Co3Pd3In2Sb2 (Pmm2)

This crystal was derived from Co3Ag3In2Bi2 (Pmm2; itself made from Ni3InSb by substitution) by replacing Ag by Pd, then replacing Bi by Sb.

PBEsol: plane-wave DFT, gave the structure
PET-OMat-S: machine-learned potential, relaxed for itself
r2SCAN: meta-GGA DFT, at the PBEsol geometry

Computing times, on virtual CPUs of a shared Intel Xeon (Granite Rapids) server
Method | k-points | One run
PBEsol | 7×6×4 | 2 min on 8 CPUs
r2SCAN | 7×6×4 | 3.9 min on 4 CPUs
PET-OMat-S | n/a | under 1 s on 1 CPU
One run is the wall time to compute the 10-atom cell from scratch, at fixed geometry with those k-points, plus any analysis of its bands, orbitals and charges, which differs between methods.

The density of states is a broadened average over interpolated bands, and can be 20% or more from the value at the Fermi level itself. Bulk Co3Pd3In2Sb2 was computed with parallel spins. At its relaxed geometry under PBEsol, the lower of two antiparallel starts ends within 15 meV per magnetic atom, so the true order is left open.

The crystal is orthorhombic (Pmm2). Its primitive cell in POSCAR format:
Co3Pd3In2Sb2
1.0
0 -4.2196 0
0 0 5.3263
-7.4836 0 0
Co Pd In Sb
3 3 2 2
Direct
0 0.2536 0.6624
0 0.7464 0.6624
0.5 0.5 0.4991
0 0.5 0.9998
0.5 0.248 0.176
0.5 0.752 0.176
0 0 0.9805
0.5 0 0.5152
0.5 0.5 0.811
0 0.5 0.351

Formation energy (eV/atom): PBEsol gives −0.112, PET-OMat-S gives −0.105
Spin moment per atom (μB): PBEsol gives 0.24, r2SCAN gives 0.32
Volume per atom (Å³): PBEsol gives 16.82, PET-OMat-S gives 17.63
Bulk modulus (GPa): PET-OMat-S gives 109
Density of states at E_F (states/eV per atom): PBEsol gives 0.77, r2SCAN gives 0.55

It has no band gap in PBEsol, and the states at the Fermi level are mainly Co d.

At 0 K, PET-OMat-S finds a vibration that is very soft or unstable.